Computed properties of Pt6InSb (P4/mmm)

The starting structure is that of Pt3Pb (Pm-3m), with Pb replaced by equal parts of In and Sb in one ordered arrangement.

We optimised the atoms and lattice with plane-wave PBE in VASP, keeping the symmetry. For comparison we relaxed it with the machine-learned potential PET-MAD-S 1.6.

Computing times, on virtual CPUs of a shared server
Method | k-points | One run
PBE (VASP) | 10×10×5 | 2.6 min on 1 CPU
TPSS (VASP) | 10×10×5 | 2.8 min on 4 CPUs
PET-MAD-S 1.6 | n/a | under 1 s on 1 CPU
One run is the wall time to compute the 8-atom cell from scratch, at fixed geometry with those k-points, plus any analysis of its bands, orbitals and charges, which differs between methods.

The density of states is a broadened average over interpolated bands, and can be 20% or more from the value at the Fermi level itself.

Property | PBE | PET-MAD-S 1.6
Formation energy (eV/atom) | −0.291 | −0.330
Volume per atom (Å³) | 16.77 | 16.43
Bulk modulus (GPa) | n/a | 172
Density of states at E_F (states/eV per atom) | 0.37 | n/a

It has no band gap in PBE, and the states at the Fermi level are mainly Pt d.

At 0 K, PET-MAD-S 1.6 finds no imaginary vibration in a supercell of 32 atoms.

The crystal is tetragonal (P4/mmm). Its primitive cell in extended XYZ format, in Å:
8
Lattice="4.0622 0 0 0 4.0622 0 0 0 8.1297" pbc="T T T"
In 0 0 4.065
Sb 0 0 0
Pt 0 2.031 2.03
Pt 2.031 2.031 0
Pt 2.031 0 2.03
Pt 0 2.031 6.099
Pt 2.031 2.031 4.065
Pt 2.031 0 6.099